Relaxed structures: V5Si

Films of V5Si with (100) faces were cut to different thicknesses. Each has the bulk's composition, and bare surfaces. The in-plane lattice was held at the bulk's, and all atoms relaxed.

V5Si (Cmmm), relaxed in r2SCAN+D3(BJ):
{"group": "Cmmm", "cell": {"a": 4.051, "b": 12.212, "c": 3.097}, "sites": [["Si", "2c", 0, 0.5, 0.5], ["V", "2a", 0, 0, 0], ["V", "4i", 0, 0.3299, 0], ["V", "4j", 0, 0.1595, 0.5]]}

The (100) surface of V5Si (Cmmm), 4.1 Å film, relaxed in r2SCAN:
12
Lattice="12.2812 0 0 0 3.1199 0 0 0 15.0322" pbc="T T F"
V 6.141 0 6.256
V 2.032 0 6.632
V 10.249 0 6.632
V 4.206 1.56 6.614
V 8.075 1.56 6.614
Si 0 1.56 6.772
Si 6.141 1.56 8.261
V 4.108 0 8.4
V 8.173 0 8.4
V 1.934 1.56 8.418
V 10.347 1.56 8.418
V 0 0 8.776

The (100) surface of V5Si (Cmmm), 4.1 Å film, relaxed in PBEsol:
12
Lattice="12.2182 0 0 0 3.0834 0 0 0 15.0322" pbc="T T F"
V 6.109 0 6.273
V 2.032 0 6.641
V 10.186 0 6.641
V 4.185 1.542 6.603
V 8.033 1.542 6.603
Si 0 1.542 6.762
Si 6.109 1.542 8.27
V 4.077 0 8.391
V 8.141 0 8.391
V 1.924 1.542 8.429
V 10.294 1.542 8.429
V 0 0 8.759

The (100) surface of V5Si (Cmmm), 4.1 Å film, relaxed in r2SCAN+D3(BJ):
12
Lattice="12.214 0 0 0 3.0975 0 0 0 15.0322" pbc="T T F"
V 6.107 0 6.258
V 2.034 0 6.609
V 10.18 0 6.609
V 4.174 1.549 6.613
V 8.04 1.549 6.613
Si 0 1.549 6.764
Si 6.107 1.549 8.268
V 4.073 0 8.423
V 8.141 0 8.423
V 1.933 1.549 8.419
V 10.281 1.549 8.419
V 0 0 8.774

The (100) surface of V5Si (Cmmm), 6.1 Å film, relaxed in r2SCAN:
18
Lattice="12.2812 0 0 0 3.1199 0 0 0 17.0643" pbc="T T F"
V 6.141 0 6.475
V 4.24 1.56 6.544
V 8.041 1.56 6.544
V 2.103 0 6.58
V 10.178 0 6.58
Si 0 1.56 6.58
V 0 0 8.532
V 4.148 0 8.532
V 8.133 0 8.532
V 2.014 1.56 8.532
Si 6.141 1.56 8.532
V 10.267 1.56 8.532
V 2.103 0 10.484
V 10.178 0 10.484
Si 0 1.56 10.485
V 4.24 1.56 10.52
V 8.041 1.56 10.52
V 6.141 0 10.59

The (100) surface of V5Si (Cmmm), 6.1 Å film, relaxed in PBEsol:
18
Lattice="12.2182 0 0 0 3.0834 0 0 0 17.0643" pbc="T T F"
V 6.109 0 6.471
V 4.21 1.542 6.547
V 8.008 1.542 6.547
V 2.119 0 6.573
V 10.1 0 6.573
Si 0 1.542 6.581
V 0 0 8.532
V 4.115 0 8.532
V 8.104 0 8.532
V 2.011 1.542 8.532
Si 6.109 1.542 8.532
V 10.207 1.542 8.532
V 2.119 0 10.491
V 10.1 0 10.491
Si 0 1.542 10.483
V 4.21 1.542 10.517
V 8.008 1.542 10.517
V 6.109 0 10.593

The (100) surface of V5Si (Cmmm), 6.1 Å film, relaxed in r2SCAN+D3(BJ):
18
Lattice="12.214 0 0 0 3.0975 0 0 0 17.0643" pbc="T T F"
V 6.107 0 6.467
V 4.21 1.549 6.535
V 8.004 1.549 6.535
V 2.103 0 6.562
V 10.111 0 6.562
Si 0 1.549 6.577
V 0 0 8.532
V 4.117 0 8.532
V 8.097 0 8.532
V 2.005 1.549 8.532
Si 6.107 1.549 8.532
V 10.209 1.549 8.532
V 2.103 0 10.502
V 10.111 0 10.502
Si 0 1.549 10.488
V 4.21 1.549 10.53
V 8.004 1.549 10.53
V 6.107 0 10.597

The (100) surface of V5Si (Cmmm), 8.1 Å film, relaxed in r2SCAN:
24
Lattice="12.2812 0 0 0 3.1199 0 0 0 19.0965" pbc="T T F"
V 6.141 0 6.445
V 4.228 1.56 6.539
V 8.053 1.56 6.539
V 2.099 0 6.61
V 10.182 0 6.61
Si 0 1.56 6.669
Si 6.141 1.56 8.445
V 4.092 0 8.458
V 8.19 0 8.458
V 1.979 1.56 8.508
V 10.302 1.56 8.508
V 0 0 8.646
V 6.141 0 10.451
V 2.049 0 10.638
V 10.232 0 10.638
V 4.161 1.56 10.589
V 8.12 1.56 10.589
Si 0 1.56 10.651
Si 6.141 1.56 12.428
V 4.042 0 12.487
V 8.239 0 12.487
V 1.912 1.56 12.558
V 10.369 1.56 12.558
V 0 0 12.652

The (100) surface of V5Si (Cmmm), 8.1 Å film, relaxed in PBEsol:
24
Lattice="12.2182 0 0 0 3.0834 0 0 0 19.0965" pbc="T T F"
V 6.109 0 6.456
V 2.111 0 6.604
V 10.107 0 6.604
V 4.199 1.542 6.552
V 8.019 1.542 6.552
Si 0 1.542 6.663
V 4.068 0 8.479
V 8.15 0 8.479
V 1.98 1.542 8.505
Si 6.109 1.542 8.457
V 10.238 1.542 8.505
V 0 0 8.636
V 6.109 0 10.46
V 2.041 0 10.618
V 10.177 0 10.618
Si 0 1.542 10.639
V 4.129 1.542 10.592
V 8.089 1.542 10.592
Si 6.109 1.542 12.434
V 3.998 0 12.493
V 8.22 0 12.493
V 1.91 1.542 12.544
V 10.308 1.542 12.544
V 0 0 12.64

The (100) surface of V5Si (Cmmm), 8.1 Å film, relaxed in r2SCAN+D3(BJ):
24
Lattice="12.214 0 0 0 3.0975 0 0 0 19.0965" pbc="T T F"
V 6.107 0 6.447
V 4.201 1.549 6.536
V 8.013 1.549 6.536
V 2.096 0 6.596
V 10.118 0 6.596
Si 0 1.549 6.661
V 4.067 0 8.468
V 8.147 0 8.468
V 1.972 1.549 8.506
Si 6.107 1.549 8.453
V 10.242 1.549 8.506
V 0 0 8.639
V 6.107 0 10.457
V 2.04 0 10.628
V 10.174 0 10.628
Si 0 1.549 10.644
V 4.135 1.549 10.59
V 8.079 1.549 10.59
Si 6.107 1.549 12.436
V 4.011 0 12.5
V 8.203 0 12.5
V 0 0 12.65
V 1.906 1.549 12.56
V 10.308 1.549 12.56
